Relaxed structures from a DFT study of interstitial Ar in GeTe (R3m)

They can include metastable forms and reference structures, such as a clean host or a free molecule. Learned potentials proposed many of the starting structures, and made any amorphous part.

A periodic cell (ArGe25Te25), relaxed in r2SCAN+rVV10:
51
Lattice="0 0 -10.8076 10.4285 6.0209 -3.6025 0 -12.0418 -3.6025" pbc="T T T"
Te 10.2 -3.642 -16.079
Ge 6.185 -8.414 -14.615
Ge 10.326 -1.296 -14.564
Ge 8.18 -4.93 -14.463
Ge 1.921 -10.095 -14.11
Te 2.027 -6.065 -12.986
Te 4.059 -2.431 -12.969
Te 6.103 -6.116 -12.867
Te 8.216 -2.502 -12.918
Te 6.172 1.12 -12.93
Te 10.371 1.211 -12.874
Te 8.1 4.67 -12.678
Ge 10.384 -3.683 -11.065
Ge 8.225 -7.272 -10.97
Ge 6.256 -3.619 -11.046
Ge 8.158 0.015 -10.952
Ge 4.163 -7.323 -10.917
Ge 10.209 3.513 -10.944
Ge 1.945 -3.604 -10.809
Ge 4.165 -0.189 -10.7
Te 8.148 -4.83 -9.49
Te 10.386 -1.327 -9.462
Te 2.039 -8.494 -9.32
Te 4.122 -4.936 -9.31
Te 6.3 -1.291 -9.298
Te 8.218 2.319 -9.342
Te 10.303 5.895 -9.306
Te 2.191 -1.363 -9.152
Te 4.206 2.255 -9.07
Ge 2.047 -6.039 -7.463
Ge 6.224 -5.943 -7.465
Ge 10.257 1.134 -7.385
Ge 4.04 -2.534 -7.31
Ge 6.186 1.063 -7.259
Ge 1.996 1.099 -7.162
Ge 8.311 -2.513 -7.139
Te 10.383 3.391 -5.933
Te 4.157 -7.284 -5.849
Te 2.027 -3.746 -5.797
Te 6.262 -3.712 -5.703
Te 4.165 -0.142 -5.714
Te 8.313 -0.06 -5.67
Te 6.25 3.549 -5.724
Ge 2.071 -7.809 -4.227
Ar 10.226 5.83 -3.956
Ge 4.095 2.341 -3.877
Ge 1.984 -1.387 -3.845
Ge 4.088 -4.789 -3.672
Ge 6.138 -1.273 -3.686
Ge 8.195 2.367 -3.565
Te 2.081 1.09 -2.47

A periodic cell (ArGe25Te25, charge +2), relaxed in r2SCAN+rVV10:
51
Lattice="0 0 -10.8076 10.4285 6.0209 -3.6025 0 -12.0418 -3.6025" pbc="T T T"
Te 10.422 -3.636 -16.441
Ge 6.2 -8.272 -14.745
Ge 8.267 -4.819 -14.423
Te 3.644 -9.336 -14.247
Te 6.357 1.18 -12.963
Te 6.296 -6.065 -12.921
Te 4.207 -2.455 -12.948
Te 8.413 -2.472 -12.869
Te 8.445 4.812 -12.928
Te 2.142 -5.89 -12.796
Ge 4.021 -0.066 -11.066
Ge 10.371 -3.65 -10.971
Ge 4.156 -7.024 -10.777
Ge 2.088 -3.566 -10.751
Ge 6.273 -3.515 -10.848
Ge 8.169 0.028 -10.825
Ge 10.357 3.495 -10.816
Ge 0.089 -7.315 -10.676
Te 10.4 -1.186 -9.436
Te 0.14 -4.824 -9.252
Te 4.291 -4.76 -9.272
Te 8.421 -4.779 -9.327
Te 2.147 -1.161 -9.309
Te 6.239 -1.143 -9.286
Te 8.278 2.403 -9.307
Te 10.421 5.934 -9.266
Te 2.199 -8.46 -9.219
Ar 4.565 2.18 -7.975
Ge 6.346 -6.008 -7.355
Ge 2.055 -5.984 -7.321
Ge 10.344 1.299 -7.274
Ge 8.268 -2.467 -7.206
Ge 4.128 -2.408 -7.15
Ge 1.96 1.09 -7.084
Ge 8.347 4.792 -7.136
Ge 6.676 0.936 -6.876
Te 4.352 -7.161 -5.888
Te 2.114 -3.689 -5.701
Te 6.31 -3.639 -5.691
Te 6.447 3.583 -5.554
Te 4.275 -0.133 -5.547
Te 8.641 -0.126 -5.495
Ge 0.026 -12.013 -3.68
Ge 2.058 -1.277 -3.737
Ge 4.212 2.374 -3.7
Ge 8.389 2.442 -3.668
Ge 1.479 -7.99 -3.555
Ge 4.186 -4.875 -3.635
Ge 6.211 -1.267 -3.637
Te 2.112 1.059 -2.305
Te 0.068 -2.43 -2.063

A periodic cell (ArGe25Te25, charge -2), relaxed in r2SCAN+rVV10:
51
Lattice="0 0 -10.8076 10.4285 6.0209 -3.6025 0 -12.0418 -3.6025" pbc="T T T"
Te 10.243 -3.623 -16.135
Ge 6.222 -8.419 -14.622
Ge 10.329 -1.298 -14.557
Ge 8.195 -4.919 -14.538
Ge 2.012 -10.119 -14.099
Te 4.04 -2.42 -12.976
Te 1.989 -6.069 -12.871
Te 6.122 -6.077 -12.891
Te 8.19 -2.468 -12.921
Te 6.136 1.135 -12.943
Te 10.35 1.194 -12.867
Te 8.15 4.67 -12.72
Ge 10.315 -3.671 -11.109
Ge 6.233 -3.671 -11.027
Ge 4.153 -7.273 -10.906
Ge 8.115 -0.104 -10.895
Ge 10.235 3.459 -10.888
Ge 1.942 -3.677 -10.766
Ge 3.822 -0.031 -10.569
Te 8.198 -4.805 -9.513
Te 10.369 -1.322 -9.489
Te 2.047 -8.445 -9.345
Te 4.134 -4.871 -9.288
Te 8.207 2.308 -9.322
Te 10.315 5.904 -9.339
Te 6.251 -1.29 -9.236
Te 2.103 -1.424 -8.978
Te 4.297 2.371 -9.018
Ge 2.079 -6.078 -7.478
Ge 6.333 -6.081 -7.431
Ge 10.307 1.12 -7.377
Ge 8.25 4.746 -7.389
Ge 4.022 -2.574 -7.31
Ge 6.216 1.03 -7.278
Ge 8.258 -2.501 -7.231
Ge 1.979 1.108 -7.213
Te 4.23 -7.226 -5.931
Te 10.371 3.41 -5.947
Te 2.004 -3.78 -5.742
Te 6.283 -3.735 -5.692
Te 4.178 -0.127 -5.725
Te 8.316 -0.077 -5.671
Te 6.28 3.578 -5.742
Ge 2.116 -7.814 -4.201
Ar 10.342 5.862 -3.98
Ge 1.987 -1.373 -3.867
Ge 4.11 2.36 -3.919
Ge 6.126 -1.3 -3.705
Ge 4.056 -4.817 -3.647
Ge 8.174 2.3 -3.588
Te 2.045 1.174 -2.581

A periodic cell (ArGe25Te25, charge -1, atomic moments summing to 0.6 μB), relaxed in r2SCAN+rVV10:
51
Lattice="0 0 -10.8076 10.4285 6.0209 -3.6025 0 -12.0418 -3.6025" pbc="T T T"
Te 10.217 -3.615 -16.121
Ge 6.209 -8.411 -14.626
Ge 10.319 -1.294 -14.564
Ge 8.189 -4.912 -14.504
Ge 1.988 -10.157 -14.092
Te 4.045 -2.422 -12.971
Te 2.01 -6.072 -12.933
Te 6.114 -6.091 -12.882
Te 8.205 -2.473 -12.923
Te 6.152 1.135 -12.934
Te 10.363 1.203 -12.871
Te 8.129 4.675 -12.709
Ge 10.332 -3.682 -11.087
Ge 8.24 -7.281 -10.976
Ge 6.232 -3.66 -11.03
Ge 4.158 -7.295 -10.915
Ge 8.137 -0.029 -10.935
Ge 10.231 3.484 -10.922
Ge 1.951 -3.645 -10.773
Ge 4.044 -0.139 -10.631
Te 8.177 -4.812 -9.5
Te 10.378 -1.327 -9.477
Te 2.04 -8.463 -9.341
Te 4.134 -4.905 -9.298
Te 6.266 -1.279 -9.285
Te 8.218 2.319 -9.334
Te 10.313 5.907 -9.337
Te 2.152 -1.396 -9.074
Te 4.273 2.328 -9.043
Ge 2.052 -6.071 -7.459
Ge 6.266 -6.026 -7.425
Ge 10.272 1.126 -7.378
Ge 4.02 -2.556 -7.309
Ge 6.199 1.055 -7.272
Ge 8.288 -2.51 -7.156
Ge 1.997 1.11 -7.19
Te 4.181 -7.263 -5.873
Te 10.38 3.402 -5.941
Te 2.012 -3.764 -5.771
Te 6.262 -3.718 -5.688
Te 4.173 -0.131 -5.722
Te 8.306 -0.062 -5.666
Te 6.268 3.57 -5.731
Ge 2.077 -7.845 -4.191
Ar 10.293 5.854 -3.976
Ge 1.983 -1.379 -3.86
Ge 4.09 2.345 -3.903
Ge 4.073 -4.806 -3.66
Ge 6.127 -1.288 -3.694
Ge 8.185 2.336 -3.58
Te 2.056 1.135 -2.543

A periodic cell (ArGe25Te25, charge +1, atomic moments summing to 0.6 μB), relaxed in r2SCAN+rVV10:
51
Lattice="0 0 -10.8076 10.4285 6.0209 -3.6025 0 -12.0418 -3.6025" pbc="T T T"
Ge 6.268 -8.293 -14.725
Ge 8.265 -4.815 -14.43
Te 3.811 -9.42 -14.217
Te 4.209 -2.472 -12.954
Te 6.345 1.189 -13.006
Te 8.438 4.836 -12.956
Te 6.271 -6.067 -12.903
Te 8.39 -2.469 -12.865
Te 0.007 -9.675 -12.783
Te 2.15 -5.931 -12.818
Ge 4.086 -0.102 -11.043
Ge 10.393 -3.629 -10.947
Ge 8.225 0.04 -10.85
Ge 4.152 -6.979 -10.77
Ge 2.047 -3.55 -10.776
Ge 6.276 -3.547 -10.844
Ge 10.36 3.513 -10.82
Ge 0.057 -7.317 -10.673
Te 10.379 -1.154 -9.466
Te 0.091 -4.808 -9.269
Te 8.419 -4.773 -9.311
Te 4.255 -4.734 -9.278
Te 2.156 -1.152 -9.291
Te 6.265 -1.142 -9.294
Te 8.288 2.414 -9.294
Te 2.149 -8.444 -9.213
Te 10.383 5.941 -9.246
Ar 4.471 2.218 -7.848
Ge 6.333 -6.012 -7.365
Ge 2.031 -5.981 -7.336
Ge 10.386 1.281 -7.254
Ge 8.312 -2.497 -7.205
Ge 4.135 -2.397 -7.157
Ge 8.333 4.795 -7.154
Ge 1.908 1.075 -7.066
Ge 6.648 0.916 -6.904
Te 4.324 -7.158 -5.889
Te 2.1 -3.67 -5.72
Te 6.321 -3.639 -5.705
Te 6.435 3.607 -5.566
Te 4.264 -0.147 -5.538
Te 8.631 -0.119 -5.524
Ge 0.033 -12.014 -3.669
Ge 2.059 -1.254 -3.732
Ge 4.217 2.399 -3.705
Ge 8.381 2.449 -3.692
Ge 1.574 -8.1 -3.596
Ge 4.176 -4.877 -3.628
Ge 6.223 -1.285 -3.646
Te 2.101 1.088 -2.298
Te 0.06 -2.412 -2.072

A periodic cell (ArGe25Te25), relaxed in r2SCAN+rVV10:
51
Lattice="0 0 -10.8076 10.4285 6.0209 -3.6025 0 -12.0418 -3.6025" pbc="T T T"
Te 10.421 -3.636 -16.596
Ge 8.324 -4.843 -14.511
Te 10.306 1.268 -13.12
Te 6.301 -6.032 -12.998
Te 4.2 -2.398 -12.995
Te 6.263 1.173 -13.039
Te 8.424 4.844 -12.978
Te 8.366 -2.414 -12.938
Te 2.084 -6.033 -12.607
Ge 4.157 -7.253 -10.952
Ge 0.012 -7.238 -10.958
Ge 10.33 -3.709 -10.979
Ge 2.073 -3.635 -10.951
Ge 6.257 -3.639 -10.994
Ge 8.225 -0.067 -10.98
Ge 4.133 -0.038 -10.953
Ge 6.216 3.581 -10.988
Ge 10.423 3.552 -10.927
Te 2.103 -8.584 -9.502
Te 4.286 -4.773 -9.464
Te 8.36 -4.864 -9.413
Te 10.111 -1.409 -9.364
Te 2.132 -1.212 -9.413
Te 6.237 -1.198 -9.417
Te 4.215 2.404 -9.414
Te 8.471 2.35 -9.336
Ar 2.064 -6.035 -7.626
Ge 8.38 -2.413 -7.463
Ge 2.079 1.141 -7.355
Ge 8.312 4.765 -7.35
Ge 4.13 -9.647 -7.322
Ge 6.309 -6.057 -7.345
Ge 4.173 -2.382 -7.323
Ge 6.251 1.168 -7.305
Ge 10.203 1.266 -7.272
Te 0 -0.009 -5.834
Te 4.26 0.028 -5.778
Te 8.333 -0.03 -5.781
Te 6.286 3.622 -5.818
Te 2.108 -10.721 -5.729
Te 4.501 -7.332 -5.725
Te 6.215 -3.657 -5.705
Te 2.171 -3.304 -5.69
Ge 2 -6.137 -4.566
Ge 4.434 -4.688 -3.811
Ge 2.055 -1.256 -3.772
Ge 8.29 2.397 -3.762
Ge 2.055 -8.71 -3.674
Ge 6.244 -1.246 -3.702
Ge 10.418 5.984 -3.695
Te 0.03 -2.399 -2.207

A periodic cell (ArGe25Te25), relaxed in r2SCAN+rVV10:
51
Lattice="0 0 -10.8076 10.4285 6.0209 -3.6025 0 -12.0418 -3.6025" pbc="T T T"
Te 10.38 -3.703 -15.951
Ge 8.256 -4.899 -14.515
Ge 1.991 -10.354 -14.131
Te 4.239 -2.676 -12.957
Te 6.469 1.268 -12.976
Te 8.316 -2.448 -12.764
Te 8.429 4.764 -12.758
Te 2.134 -6.078 -12.737
Te 6.33 -6.127 -12.681
Ge 8.417 0.128 -11.278
Ge 6.347 -3.597 -11.201
Ge 2.244 -3.482 -11.228
Ge 0.083 -7.169 -11.117
Ge 4.219 -7.254 -11.021
Ar 4.429 -0.187 -10.989
Ge 6.152 3.517 -10.961
Te 2.18 -8.437 -9.169
Te 8.453 -4.918 -9.071
Te 0.072 -4.848 -9.099
Te 10.424 -1.241 -9.12
Te 8.39 2.319 -9.131
Te 4.248 -4.832 -9.038
Te 4.359 2.492 -9.003
Te 6.483 -1.403 -8.888
Te 2.103 -1.333 -8.943
Ge 6.362 -5.98 -7.57
Ge 0.158 -9.632 -7.489
Ge 2.182 -5.966 -7.517
Ge 8.384 -2.477 -7.353
Ge 0.064 -2.427 -7.446
Ge 4.294 -2.436 -7.427
Ge 6.342 1.098 -7.429
Ge 8.276 4.711 -7.407
Ge 1.938 1.023 -7.151
Te 4.218 -7.382 -5.574
Te 4.314 -0.047 -5.567
Te 6.386 3.603 -5.602
Te 2.131 -3.733 -5.548
Te 6.327 -3.72 -5.485
Te 0.004 -0.095 -5.503
Te 8.461 -0.03 -5.522
Ge 2.113 -7.929 -4.069
Ge 4.199 2.393 -3.989
Ge 0.033 -4.766 -3.929
Ge 4.227 -4.78 -3.937
Ge 2.094 -1.272 -3.87
Ge 6.414 -1.163 -3.924
Ge 8.323 2.406 -3.84
Ge 10.285 5.85 -3.7
Te 2.239 1.196 -2.452
Te 0.194 -2.36 -1.957

A periodic cell (ArGe25Te25, charge -1, atomic moments summing to 0.5 μB), relaxed in r2SCAN+rVV10:
51
Lattice="0 0 -10.8076 10.4285 6.0209 -3.6025 0 -12.0418 -3.6025" pbc="T T T"
Ge 8.367 -4.791 -14.6
Te 0.044 -9.598 -13.011
Te 2.136 -6.045 -13.03
Te 6.338 -5.877 -12.962
Te 3.842 -2.614 -12.955
Te 8.455 4.878 -13.009
Te 8.715 -2.478 -12.945
Te 10.381 1.165 -12.886
Te 6.392 1.531 -12.925
Ge 6.145 -1.381 -11.727
Ge 2.095 -3.626 -11.069
Ge 0.085 -7.262 -10.998
Ge 4.171 -7.235 -10.953
Ge 10.396 -3.63 -10.994
Ge 8.573 0.133 -11.024
Ge 6.23 3.569 -11.004
Ge 6.218 -3.918 -10.899
Ge 3.964 0.06 -10.911
Te 2.206 -8.388 -9.406
Te 8.412 -4.798 -9.403
Te 4.231 2.436 -9.418
Te 8.373 2.436 -9.37
Te 4.137 -4.844 -9.339
Te 2.077 -1.233 -9.349
Te 6.274 -1.194 -8.967
Ge 6.227 -6.06 -7.385
Ge 2.056 -6.029 -7.378
Ge 0 -2.445 -7.371
Ge 4.194 -2.41 -7.369
Ge 8.356 -2.417 -7.384
Ge 2.045 1.176 -7.391
Ge 6.266 1.216 -7.386
Ge 8.32 4.796 -7.392
Te 6.288 -3.766 -5.906
Te 4.063 0.085 -5.913
Te 8.47 0.068 -5.86
Te 0.042 -7.226 -5.771
Te 4.166 -7.222 -5.826
Te 0.018 -0.021 -5.831
Te 6.323 3.623 -5.802
Te 2.123 -3.609 -5.747
Ar 6.236 -1.216 -4
Ge 2.075 -8.461 -3.802
Ge 4.108 -4.898 -3.816
Ge 0.006 -4.822 -3.82
Ge 2.003 -1.24 -3.822
Ge 4.215 2.387 -3.775
Ge 8.35 2.475 -3.782
Te 0.013 -2.371 -2.223
Te 2.263 1.179 -2.152
Ge 0.017 -0.02 -0.138

A periodic cell (ArGe25Te25, charge -1, atomic moments summing to 0.6 μB), relaxed in r2SCAN+rVV10:
51
Lattice="0 0 -10.8076 10.4285 6.0209 -3.6025 0 -12.0418 -3.6025" pbc="T T T"
Ge 6.385 -8.221 -14.788
Ge 8.458 -4.817 -14.743
Te 6.433 1.165 -13.301
Te 8.409 -2.674 -12.945
Te 4.385 -2.396 -12.812
Te 8.431 4.641 -12.773
Te 0.099 -9.745 -12.673
Te 2.239 -6.075 -12.709
Te 6.329 -6.132 -12.701
Ge 6.433 -3.556 -11.259
Ge 0.219 -7.203 -11.135
Ge 4.304 -7.164 -11.092
Ge 3.864 -0.32 -11.054
Ge 2.118 -3.641 -11.049
Ar 8.66 -0.13 -10.956
Ge 5.865 1.211 -10.647
Te 0.27 -4.779 -9.374
Te 2.061 -8.498 -9.141
Te 4.287 -4.853 -9.073
Te 8.416 -4.842 -9.008
Te 2.088 -1.307 -9.007
Te 6.296 -1.324 -8.938
Te 8.422 2.41 -8.858
Te 4.159 2.317 -8.736
Ge 2.21 -5.944 -7.652
Ge 0.06 -9.652 -7.633
Ge 6.392 -5.99 -7.489
Ge 0.044 -2.496 -7.459
Ge 4.244 -2.415 -7.417
Ge 8.521 -2.439 -7.428
Ge 8.428 4.709 -7.407
Ge 2.054 1.118 -7.319
Ge 6.324 1.145 -7.244
Te 6.338 -3.768 -5.551
Te 4.231 -7.324 -5.479
Te 2.132 -3.743 -5.513
Te 0.067 -0.149 -5.483
Te 4.2 -0.101 -5.509
Te 8.504 -0.076 -5.53
Te 6.366 3.585 -5.51
Te 0.25 -7.434 -5.271
Ge 4.277 -4.841 -3.981
Ge 8.465 2.39 -3.987
Ge 2.114 -1.306 -3.89
Ge 6.297 -1.274 -3.932
Ge 4.338 2.36 -3.902
Ge 2.23 -8.501 -3.796
Ge 0.066 -4.879 -3.818
Te 0.165 -2.438 -1.974
Te 2.163 1.075 -1.892
Ge 0.066 -0.005 -0.341

A periodic cell (ArGe25Te25, charge -2), relaxed in r2SCAN+rVV10:
51
Lattice="0 0 -10.8076 10.4285 6.0209 -3.6025 0 -12.0418 -3.6025" pbc="T T T"
Te 10.2 -3.551 -16.738
Te 8.338 -7.167 -16.512
Ge 8.187 -4.912 -14.438
Ge 10.401 -1.21 -14.442
Te 2.008 -6.08 -12.961
Te 6.163 -6.07 -12.966
Te 10.413 1.259 -12.969
Te 4.076 -2.469 -12.888
Te 8.38 -2.45 -12.896
Te 6.22 1.216 -12.933
Te 10.17 -6.154 -12.666
Ge 4.129 0.012 -11.181
Ge 8.367 0.011 -11.184
Ar 1.881 -10.792 -11.047
Ge 6.136 -3.736 -11.001
Ge 2.068 -3.56 -11.008
Ge 6.22 3.55 -11.044
Ge 10.235 -3.697 -10.911
Ge 4.003 -7.204 -10.683
Te 6.316 -1.162 -9.714
Te 8.455 2.46 -9.653
Te 2.081 -1.242 -9.538
Te 4.202 2.372 -9.478
Te 10.35 -1.179 -9.354
Te 8.211 -4.876 -9.338
Te 4.146 -4.724 -9.294
Te 6.005 -8.423 -9.021
Te 2.036 -8.206 -9.049
Ge 5.105 0.278 -7.717
Ge 0.007 -2.321 -7.48
Ge 10.371 -6.023 -7.44
Ge 8.166 -2.438 -7.356
Ge 8.297 4.703 -7.429
Ge 1.946 -6.04 -7.267
Ge 4.071 -9.517 -7.232
Ge 6.119 -5.98 -7.242
Ge 7.038 1.785 -7.199
Ge 3.946 -2.051 -7.118
Te 1.927 -10.84 -5.666
Te 4.079 -7.116 -5.655
Te 6.147 -3.547 -5.722
Te 8.256 -0.046 -5.55
Te 10.265 3.528 -5.65
Te 1.947 -3.549 -5.515
Te 4.001 -0.066 -5.117
Ge 1.889 -8.467 -3.814
Ge 0.015 -4.824 -3.75
Ge 4 -4.832 -3.712
Ge 6.165 -1.218 -3.742
Ge 8.302 2.437 -3.719
Ge 1.933 -1.271 -3.639

A periodic cell (ArGe25Te25, charge -2), relaxed in r2SCAN+rVV10:
51
Lattice="0 0 -10.8076 10.4285 6.0209 -3.6025 0 -12.0418 -3.6025" pbc="T T T"
Te 10.342 -3.729 -16.461
Ge 8.403 -4.876 -14.543
Ge 6.281 -1.271 -14.433
Ge 8.25 2.29 -14.339
Te 8.443 -2.491 -12.955
Te 2.042 -6.071 -12.899
Te 6.327 -6.057 -12.921
Te 4.214 -2.385 -12.884
Te 8.223 4.651 -12.773
Te 6.45 1.039 -12.682
Ge 4.214 -7.257 -11.156
Ge 6.38 -3.584 -11.118
Ge 0.104 -7.262 -11.047
Ge 2.016 -3.642 -10.99
Ge 4.08 -0.128 -10.89
Ge 8.309 -0.08 -10.917
Ge 6.3 3.527 -10.87
Ge 10.416 3.525 -10.863
Te 4.264 -4.79 -9.675
Te 2.077 -8.435 -9.572
Te 8.469 -4.799 -9.5
Te 6.314 -1.289 -9.365
Te 0.084 -4.879 -9.347
Te 2.049 -1.306 -9.326
Te 4.151 2.267 -9.277
Te 8.449 2.29 -9.28
Ge 4.373 -6.753 -7.679
Ge 0.087 -9.698 -7.363
Ge 6.735 -5.913 -7.398
Ge 4.166 -2.55 -7.387
Ge 2.108 1.142 -7.426
Ge 6.216 1.082 -7.401
Ge 8.339 4.797 -7.437
Ge 8.352 -2.445 -7.318
Ge 10.358 1.092 -7.31
Ge 1.851 -6.158 -7.24
Te 4.212 -0.26 -5.933
Te 6.321 3.612 -5.893
Te 2.129 -3.728 -5.768
Te 8.3 -0.061 -5.781
Te 10.397 3.536 -5.751
Te 6.252 -3.751 -5.653
Te 0.096 -0.053 -5.72
Te 0.002 -7.409 -5.518
Te 4.101 -7.348 -5.069
Ar 4.125 2.151 -3.865
Ge 4.223 -4.881 -3.763
Ge 10.419 5.994 -3.771
Ge 2.019 -8.51 -3.618
Ge 1.974 -1.248 -3.576
Te 1.911 1.02 -1.842

A periodic cell (ArGe25Te25), relaxed in r2SCAN+rVV10:
51
Lattice="0 0 -10.8076 10.4285 6.0209 -3.6025 0 -12.0418 -3.6025" pbc="T T T"
Te 10.201 -3.495 -16.776
Te 8.295 -7.154 -16.524
Ge 6.245 -8.423 -14.6
Ge 10.423 -1.229 -14.355
Ge 8.264 -4.88 -14.349
Te 4.159 -9.558 -13.167
Te 2.023 -6.077 -12.975
Te 6.173 -6.036 -12.95
Te 4.063 -2.46 -12.905
Te 8.366 -2.406 -12.866
Te 6.245 1.247 -12.945
Te 10.359 1.258 -12.936
Te 10.213 -6.108 -12.702
Ge 4.285 0.145 -11.275
Ar 1.827 -10.682 -11.101
Ge 8.39 0.043 -11.043
Ge 6.149 -3.736 -10.948
Ge 2.019 -3.595 -10.929
Ge 10.275 -3.627 -10.897
Ge 4.023 -7.232 -10.72
Te 6.272 -1.183 -9.691
Te 1.94 -1.304 -9.418
Te 10.338 -1.159 -9.359
Te 6.131 -8.454 -9.261
Te 8.223 -4.824 -9.325
Te 4.124 -4.745 -9.284
Te 8.245 2.412 -9.295
Te 2.041 -8.207 -9.054
Ge 4.607 0.119 -7.947
Ge 10.345 -6.011 -7.355
Ge 8.228 -2.381 -7.43
Ge 0.125 -2.255 -7.386
Ge 8.368 4.832 -7.362
Ge 4.114 -9.626 -7.283
Ge 2.012 -6.051 -7.282
Ge 6.179 -5.978 -7.255
Ge 6.658 1.486 -7.301
Ge 10.399 1.18 -7.215
Ge 4.051 -2.503 -7.06
Te 1.96 -10.832 -5.725
Te 4.105 -7.154 -5.706
Te 6.213 -3.597 -5.709
Te 8.309 0.04 -5.713
Te 1.993 -3.535 -5.628
Te 10.314 3.585 -5.646
Te 4.037 -0.09 -5.216
Ge 1.914 -8.423 -3.813
Ge 4.077 -4.877 -3.699
Ge 6.099 -1.22 -3.67
Ge 8.396 2.524 -3.747
Ge 2.003 -1.227 -3.65

A periodic cell (ArGe25Te25, charge +2), relaxed in r2SCAN+rVV10:
51
Lattice="0 0 -10.8076 10.4285 6.0209 -3.6025 0 -12.0418 -3.6025" pbc="T T T"
Te 10.385 -3.689 -16.588
Ge 10.323 -1.281 -14.576
Ge 8.437 -4.841 -14.525
Ge 4.941 -4.394 -14.417
Te 1.901 -6.15 -13.086
Te 10.3 1.244 -13.137
Te 6.408 -6.064 -12.963
Te 10.422 -6.021 -13.012
Te 8.382 -2.408 -12.999
Te 4.23 -2.287 -12.959
Te 6.273 1.164 -13.012
Te 8.325 4.8 -13.006
Ge 4.136 -7.291 -10.969
Ge 2.033 -3.647 -10.971
Ge 10.246 3.546 -11.004
Ge 6.266 -3.631 -10.924
Ge 10.365 -3.648 -10.864
Ge 8.301 -0.07 -10.864
Ge 4.164 -0.015 -10.86
Ge 6.205 3.544 -10.897
Te 2.073 -8.592 -9.533
Te 4.233 -4.804 -9.537
Te 6.198 -8.426 -9.443
Te 8.326 -4.852 -9.357
Te 2.08 -1.296 -9.442
Te 6.232 -1.233 -9.365
Te 8.358 2.34 -9.388
Te 4.154 2.373 -9.397
Te 10.306 -1.304 -9.191
Ar 2.062 -6.058 -7.639
Ge 8.482 -2.347 -7.463
Ge 2.051 1.137 -7.366
Ge 6.195 -6.097 -7.328
Ge 4.097 -2.45 -7.33
Ge 6.165 1.145 -7.313
Ge 10.193 1.151 -7.326
Ge 8.347 4.787 -7.256
Te 2.052 -10.822 -5.783
Te 6.201 -3.668 -5.793
Te 4.171 -0.037 -5.799
Te 8.265 -0.033 -5.781
Te 10.409 3.575 -5.798
Te 4.377 -7.503 -5.694
Te 1.968 -3.326 -5.696
Ge 3.029 -5.497 -4.568
Ge 4.04 2.258 -3.794
Ge 8.284 2.378 -3.765
Ge 1.952 -8.64 -3.724
Ge 2.022 -1.245 -3.689
Ge 6.297 -1.144 -3.716
Ge 10.351 5.936 -3.706

A periodic cell (ArGe25Te25, charge +2, atomic moments summing to 1.3 μB), relaxed in r2SCAN+rVV10:
51
Lattice="0 0 -10.8076 10.4285 6.0209 -3.6025 0 -12.0418 -3.6025" pbc="T T T"
Te 10.358 -3.687 -16.562
Ge 8.375 -4.828 -14.518
Ge 4.635 -4.574 -14.52
Ge 10.355 -1.264 -14.54
Te 10.327 1.271 -13.163
Te 6.295 -6.048 -12.992
Te 4.186 -2.396 -12.998
Te 8.347 -2.428 -12.957
Te 6.298 1.162 -13.028
Te 8.384 4.818 -13.015
Te 1.893 -6.156 -12.748
Ge 4.171 -7.236 -10.985
Ge 2.098 -3.641 -10.987
Ge 6.268 -3.628 -10.963
Ge 10.376 -3.639 -10.877
Ge 8.311 -0.066 -10.874
Ge 4.154 -0.002 -10.927
Ge 6.231 3.529 -10.915
Ge 10.321 3.569 -10.935
Te 2.111 -8.584 -9.559
Te 6.245 -8.41 -9.473
Te 4.24 -4.798 -9.51
Te 2.117 -1.26 -9.472
Te 0.004 -12.02 -9.426
Te 8.349 -4.851 -9.418
Te 6.241 -1.216 -9.419
Te 4.176 2.369 -9.406
Te 8.42 2.34 -9.347
Te 10.238 -1.34 -9.166
Ar 2.011 -6.086 -7.631
Ge 8.405 -2.392 -7.428
Ge 2.076 1.138 -7.389
Ge 6.291 -6.09 -7.345
Ge 4.144 -2.38 -7.342
Ge 6.209 1.18 -7.336
Ge 8.353 4.773 -7.322
Ge 10.25 1.14 -7.233
Te 4.493 -7.446 -5.758
Te 2.07 -3.261 -5.755
Te 8.257 -0.056 -5.753
Te 4.219 0.004 -5.814
Te 10.42 3.607 -5.807
Te 2.081 -10.772 -5.744
Te 6.167 -3.688 -5.729
Ge 2.558 -5.771 -4.622
Ge 8.301 2.401 -3.788
Ge 2.022 -1.216 -3.716
Ge 6.28 -1.203 -3.714
Ge 4.097 2.303 -3.729
Ge 10.4 5.958 -3.725
Ge 1.96 -8.583 -3.634

A periodic cell (ArGe25Te25, charge -1, atomic moments summing to 0.5 μB), relaxed in r2SCAN+rVV10:
51
Lattice="0 0 -10.8076 10.4285 6.0209 -3.6025 0 -12.0418 -3.6025" pbc="T T T"
Te 10.385 -3.657 -16.531
Ge 8.314 -4.835 -14.563
Ge 10.426 -1.226 -14.553
Te 10.302 1.268 -13.104
Te 6.283 -6.041 -12.963
Te 10.41 -6.029 -13.02
Te 4.186 -2.406 -12.962
Te 6.253 1.163 -13.023
Te 8.439 4.84 -12.996
Te 8.361 -2.422 -12.938
Te 2.078 -6.041 -12.555
Ge 4.178 -7.245 -10.975
Ge 10.361 -3.695 -10.995
Ge 2.085 -3.626 -10.972
Ge 6.257 -3.637 -11.007
Ge 4.14 -0.033 -10.981
Ge 8.247 -0.045 -10.995
Ge 6.207 3.58 -10.98
Te 2.098 -8.598 -9.501
Te 4.288 -4.77 -9.457
Te 8.377 -4.853 -9.412
Te 2.134 -1.217 -9.396
Te 6.252 -1.187 -9.412
Te 4.224 2.404 -9.398
Te 10.088 -1.419 -9.335
Te 8.498 2.37 -9.341
Ar 2.053 -6.054 -7.601
Ge 4.177 -9.627 -7.369
Ge 6.331 -6.079 -7.374
Ge 0.028 -2.435 -7.363
Ge 4.17 -2.351 -7.359
Ge 8.346 -2.429 -7.441
Ge 2.05 1.148 -7.373
Ge 8.319 4.777 -7.377
Ge 6.257 1.173 -7.325
Ge 10.197 1.255 -7.282
Te 4.264 0.039 -5.79
Te 6.284 3.627 -5.793
Te 2.144 -10.711 -5.741
Te 4.521 -7.316 -5.732
Te 6.197 -3.668 -5.676
Te 2.195 -3.299 -5.717
Te 8.305 -0.045 -5.726
Ge 1.963 -6.154 -4.513
Ge 4.401 -4.704 -3.795
Ge 2.05 -1.261 -3.774
Ge 8.29 2.368 -3.772
Ge 2.037 -8.716 -3.681
Ge 6.247 -1.256 -3.746
Ge 10.419 5.994 -3.722
Te 0.038 -2.394 -2.197
